Relaxed structures: BaTiO3

In BaTiO3, one Ti atom in 8 was replaced by Ag or Cd. All runs used one cell of 40 atoms, in which the atoms and the lattice relaxed.

Ag substituting for Ti in BaTiO3 (Amm2), 1 in 8, relaxed in r2SCAN:
{"group": "Fmm2", "cell": {"a": 11.46, "b": 15.92, "c": 11.501}, "sites": [["Ag", "4a", 0, 0, 0.3744], ["Ba", "8c", 0, 0.1246, 0.1301], ["Ba", "8c", 0, 0.1247, 0.6264], ["Ba", "16e", 0.2484, 0.1245, 0.379], ["O", "8c", 0, 0.1255, 0.871], ["O", "8c", 0, 0.1276, 0.3726], ["O", "8d", 0.1201, 0, 0.9941], ["O", "8d", 0.1275, 0, 0.7465], ["O", "8d", 0.1315, 0, 0.5071], ["O", "8d", 0.1324, 0, 0.2429], ["O", "16e", 0.1216, 0.2486, 0.9938], ["O", "16e", 0.128, 0.2493, 0.7443], ["O", "16e", 0.2492, 0.126, 0.1221], ["Ti", "4a", 0, 0, 0.8864], ["Ti", "8b", 0.25, 0.25, 0.1376], ["Ti", "8c", 0, 0.2462, 0.887], ["Ti", "8d", 0.2434, 0, 0.6316]]}

Ag substituting for Ti in BaTiO3 (Amm2), 1 in 8, relaxed in PBEsol:
{"group": "Fmm2", "cell": {"a": 11.35, "b": 15.846, "c": 11.373}, "sites": [["Ag", "4a", 0, 0, 0.3744], ["Ba", "8c", 0, 0.1247, 0.6265], ["Ba", "8c", 0, 0.1248, 0.129], ["Ba", "16e", 0.2489, 0.1246, 0.3783], ["O", "8c", 0, 0.1255, 0.8719], ["O", "8c", 0, 0.1278, 0.3731], ["O", "8d", 0.1214, 0, 0.9956], ["O", "8d", 0.1263, 0, 0.7479], ["O", "8d", 0.1312, 0, 0.5068], ["O", "8d", 0.1321, 0, 0.2433], ["O", "16e", 0.1228, 0.2487, 0.995], ["O", "16e", 0.1269, 0.2492, 0.7453], ["O", "16e", 0.2492, 0.126, 0.1224], ["Ti", "4a", 0, 0, 0.8841], ["Ti", "8b", 0.25, 0.25, 0.1354], ["Ti", "8c", 0, 0.2471, 0.8849], ["Ti", "8d", 0.2448, 0, 0.63]]}

Cd substituting for Ti in BaTiO3 (Amm2), 1 in 8, spin-polarized, relaxed in PBEsol (doubtful):
{"group": "Fmm2", "cell": {"a": 11.368, "b": 16.071, "c": 11.393}, "sites": [["Ba", "8c", 0, 0.1245, 0.6271], ["Ba", "8c", 0, 0.1254, 0.1296], ["Ba", "16e", 0.2485, 0.1249, 0.3781], ["Cd", "4a", 0, 0, 0.3751], ["O", "8c", 0, 0.1212, 0.8702], ["O", "8c", 0, 0.1399, 0.3702], ["O", "8d", 0.1221, 0, 0.9966], ["O", "8d", 0.1269, 0, 0.7479], ["O", "8d", 0.1328, 0, 0.2409], ["O", "8d", 0.1338, 0, 0.5079], ["O", "16e", 0.1239, 0.2453, 0.9968], ["O", "16e", 0.1281, 0.2458, 0.7447], ["O", "16e", 0.2492, 0.1261, 0.1231], ["Ti", "4a", 0, 0, 0.8836], ["Ti", "8b", 0.25, 0.25, 0.1349], ["Ti", "8c", 0, 0.2475, 0.8861], ["Ti", "8d", 0.246, 0, 0.6295]]}
